Crystal record: MgHg3S4 (Pm)

MgHg3S4 was derived from MgZn3O4 (Pm; itself made from ZnO by substitution) by replacing Zn by Hg, then replacing O by S.

PBEsol: plane-wave DFT (VASP), gave the structure
HSEsol: hybrid DFT (VASP), at the PBEsol geometry
MACE-MPA-0: machine-learned potential, relaxed for itself
r2SCAN: meta-GGA DFT (Quantum ESPRESSO), at the PBEsol geometry

Computing times, on virtual CPUs of a shared server
Method | k-points | One run
PBEsol (VASP) | 4×6×4 | not given
r2SCAN (Quantum ESPRESSO) | 4×6×4 | 5.9 min on 8 CPUs
HSEsol (VASP) | 2×3×2 | not given
MACE-MPA-0 | n/a | under 1 s on 1 CPU
One run is the wall time to compute the 8-atom cell from scratch, at fixed geometry with those k-points, plus any analysis of its bands, orbitals and charges, which differs between methods.

Spin-orbit coupling is left out of the properties listed below, though the crystal holds Hg. The formation energy's elemental references include the S8 molecule.

The crystal is monoclinic, Pm (No. 6), with a = 6.716 Å, b = 4.141 Å, c = 7.111 Å, β = 90.0°. Its sites are S 1b (0.881, 1/2, 0.658), 1a (0.380, 0, 0.834), 1a (0.886, 0, 0.177), 1b (0.366, 1/2, 0.330); Mg 1b (0.000, 1/2, 0.331); Hg 1b (0.502, 1/2, 0.664), 1a (0.000, 0, 0.835), 1a (0.507, 0, 0.171). Mg has 4 S at 2.46 Å; Hg has 4 S at 2.53 to 2.56 Å.

Property | Method and value
Band gap (eV) | PBEsol gives 0.22, HSEsol gives 1.16, r2SCAN gives 0.50
Formation energy (eV/atom) | PBEsol gives −0.476, MACE-MPA-0 gives −0.450
Volume per atom (Å³) | PBEsol gives 24.72, MACE-MPA-0 gives 26.13
Bulk modulus (GPa) | MACE-MPA-0 gives 49
Harmonic-mean electron mass (m_e) | r2SCAN gives 0.074
Harmonic-mean hole mass (m_e) | r2SCAN gives 0.20

The PBEsol gap is so narrow that the bands may be crossed or inverted.

At 0 K, MACE-MPA-0 finds no imaginary vibration in a supercell of 32 atoms.